Crystal record: NbW3Te8 (Pmm2)

NbW3Te8 was modelled from NbW3Se8 (Pmm2; itself made from WSe2 by substitution) by replacing Se by Te.

The geometry is from rev-vdW-DF2 (VASP, 450 eV cutoff) under symmetry constraints.

Computing times, on virtual CPUs of a shared server
Method | k-points | Work | Runs | Total CPU time
rev-vdW-DF2 (VASP) | 10×3×6 | 4 cells of 12 atoms, relaxed | 29 | 8.8 h
r2SCAN (VASP) | 10×3×6 | 4 cells of 12 atoms, fixed geometry | 13 | 78 min
This crystal was computed as one of a series. A total includes any relaxation, mostly from another method's geometry, and further runs for band edges, spin states, other properties or references, whose cells and meshes can differ.

data_NbW3Te8
_symmetry_space_group_name_H-M 'Pmm2'
_symmetry_Int_Tables_number 25
_cell_length_a 3.573
_cell_length_b 13.95
_cell_length_c 6.182
_cell_angle_alpha 90
_cell_angle_beta 90
_cell_angle_gamma 90
loop_
_atom_site_label
_atom_site_fract_x
_atom_site_fract_y
_atom_site_fract_z
Te1 0.5 0.3728 0.1692
Te2 0.5 0.1294 0.8334
Te3 0 0.3634 0.6646
Te4 0 0.1299 0.3328
Nb1 0.5 0.5 0.8178
W1 0.5 0 0.1671
W2 0 0.5 0.3493
W3 0 0 0.6659

Property | rev-vdW-DF2
Formation energy (eV/atom) | −0.145
Volume per atom (Å³) | 25.68

It has no band gap in rev-vdW-DF2, and the states at the Fermi level are mainly W d, Te p and Nb d.